Relaxed structures: Ni3AgAl4

One point defect at a time was put into Ni3AgAl4: Ni vacancy (site 2 of 2); Al-on-Ag antisite; Ni-on-Ag antisite. The perfect cell has 32 atoms. Its lattice was held, and the atoms relaxed.

A neutral Ni vacancy (site 2 of 2) in Ni3AgAl4 (P4/mmm), 32-atom cell, relaxed in r2SCAN:
{"group": "I4/mmm", "cell": {"a": 5.749, "c": 24.844}, "sites": [["Ag", "4d", 0, 0.5, 0.25], ["Ag", "4e", 0, 0, 0.2539], ["Al", "16m", 0.2434, 0.2434, 0.4441], ["Al", "16m", 0.2448, 0.2448, 0.1704], ["Ni", "2a", 0, 0, 0], ["Ni", "4c", 0, 0.5, 0], ["Ni", "4e", 0, 0, 0.1114], ["Ni", "4e", 0, 0, 0.3808], ["Ni", "8g", 0, 0.5, 0.1132]]}

A neutral Ni vacancy (site 2 of 2) in Ni3AgAl4 (P4/mmm), 32-atom cell, relaxed in PBEsol:
{"group": "I4/mmm", "cell": {"a": 5.747, "c": 24.716}, "sites": [["Ag", "4d", 0, 0.5, 0.25], ["Ag", "4e", 0, 0, 0.2543], ["Al", "16m", 0.243, 0.243, 0.4439], ["Al", "16m", 0.2444, 0.2444, 0.1713], ["Ni", "2a", 0, 0, 0], ["Ni", "4c", 0, 0.5, 0], ["Ni", "4e", 0, 0, 0.1115], ["Ni", "4e", 0, 0, 0.38], ["Ni", "8g", 0, 0.5, 0.1137]]}

A neutral Ni vacancy (site 2 of 2) in Ni3AgAl4 (P4/mmm), 32-atom cell, relaxed in r2SCAN+rVV10:
{"group": "I4/mmm", "cell": {"a": 5.737, "c": 24.755}, "sites": [["Ag", "4d", 0, 0.5, 0.25], ["Ag", "4e", 0, 0, 0.254], ["Al", "16m", 0.2432, 0.2432, 0.4441], ["Al", "16m", 0.2447, 0.2447, 0.1707], ["Ni", "2a", 0, 0, 0], ["Ni", "4c", 0, 0.5, 0], ["Ni", "4e", 0, 0, 0.1114], ["Ni", "4e", 0, 0, 0.3805], ["Ni", "8g", 0, 0.5, 0.1134]]}

A neutral Al-on-Ag antisite in Ni3AgAl4 (P4/mmm), 32-atom cell, relaxed in r2SCAN:
{"group": "I4/mmm", "cell": {"a": 5.749, "c": 24.844}, "sites": [["Ag", "2a", 0, 0, 0], ["Ag", "4c", 0, 0.5, 0], ["Al", "2b", 0, 0, 0.5], ["Al", "16m", 0.2492, 0.2492, 0.0789], ["Al", "16m", 0.2499, 0.2499, 0.3071], ["Ni", "4d", 0, 0.5, 0.25], ["Ni", "4e", 0, 0, 0.135], ["Ni", "4e", 0, 0, 0.2502], ["Ni", "4e", 0, 0, 0.3657], ["Ni", "8g", 0, 0.5, 0.1347]]}

A neutral Al-on-Ag antisite in Ni3AgAl4 (P4/mmm), 32-atom cell, relaxed in PBEsol:
{"group": "I4/mmm", "cell": {"a": 5.747, "c": 24.716}, "sites": [["Ag", "2a", 0, 0, 0], ["Ag", "4c", 0, 0.5, 0], ["Al", "2b", 0, 0, 0.5], ["Al", "16m", 0.2486, 0.2486, 0.0783], ["Al", "16m", 0.2498, 0.2498, 0.3073], ["Ni", "4d", 0, 0.5, 0.25], ["Ni", "4e", 0, 0, 0.1349], ["Ni", "4e", 0, 0, 0.2502], ["Ni", "4e", 0, 0, 0.3663], ["Ni", "8g", 0, 0.5, 0.1344]]}

A neutral Al-on-Ag antisite in Ni3AgAl4 (P4/mmm), 32-atom cell, relaxed in r2SCAN+rVV10:
{"group": "I4/mmm", "cell": {"a": 5.737, "c": 24.755}, "sites": [["Ag", "2a", 0, 0, 0], ["Ag", "4c", 0, 0.5, 0], ["Al", "2b", 0, 0, 0.5], ["Al", "16m", 0.2491, 0.2491, 0.0787], ["Al", "16m", 0.2499, 0.2499, 0.3072], ["Ni", "4d", 0, 0.5, 0.25], ["Ni", "4e", 0, 0, 0.1349], ["Ni", "4e", 0, 0, 0.2502], ["Ni", "4e", 0, 0, 0.3658], ["Ni", "8g", 0, 0.5, 0.1346]]}

A neutral Ni-on-Ag antisite in Ni3AgAl4 (P4/mmm), 32-atom cell, relaxed in r2SCAN:
{"group": "I4/mmm", "cell": {"a": 5.749, "c": 24.844}, "sites": [["Ag", "2a", 0, 0, 0], ["Ag", "4c", 0, 0.5, 0], ["Al", "16m", 0.2423, 0.2423, 0.4249], ["Al", "16m", 0.2479, 0.2479, 0.1915], ["Ni", "2b", 0, 0, 0.5], ["Ni", "4d", 0, 0.5, 0.25], ["Ni", "4e", 0, 0, 0.1295], ["Ni", "4e", 0, 0, 0.2506], ["Ni", "4e", 0, 0, 0.3652], ["Ni", "8g", 0, 0.5, 0.1331]]}

A neutral Ni-on-Ag antisite in Ni3AgAl4 (P4/mmm), 32-atom cell, relaxed in PBEsol:
{"group": "I4/mmm", "cell": {"a": 5.747, "c": 24.716}, "sites": [["Ag", "2a", 0, 0, 0], ["Ag", "4c", 0, 0.5, 0], ["Al", "16m", 0.2424, 0.2424, 0.4256], ["Al", "16m", 0.2478, 0.2478, 0.1913], ["Ni", "2b", 0, 0, 0.5], ["Ni", "4d", 0, 0.5, 0.25], ["Ni", "4e", 0, 0, 0.1291], ["Ni", "4e", 0, 0, 0.2507], ["Ni", "4e", 0, 0, 0.3656], ["Ni", "8g", 0, 0.5, 0.1326]]}

A neutral Ni-on-Ag antisite in Ni3AgAl4 (P4/mmm), 32-atom cell, relaxed in r2SCAN+rVV10:
{"group": "I4/mmm", "cell": {"a": 5.737, "c": 24.755}, "sites": [["Ag", "2a", 0, 0, 0], ["Ag", "4c", 0, 0.5, 0], ["Al", "16m", 0.2423, 0.2423, 0.4252], ["Al", "16m", 0.2479, 0.2479, 0.1914], ["Ni", "2b", 0, 0, 0.5], ["Ni", "4d", 0, 0.5, 0.25], ["Ni", "4e", 0, 0, 0.1294], ["Ni", "4e", 0, 0, 0.2506], ["Ni", "4e", 0, 0, 0.3653], ["Ni", "8g", 0, 0.5, 0.1329]]}
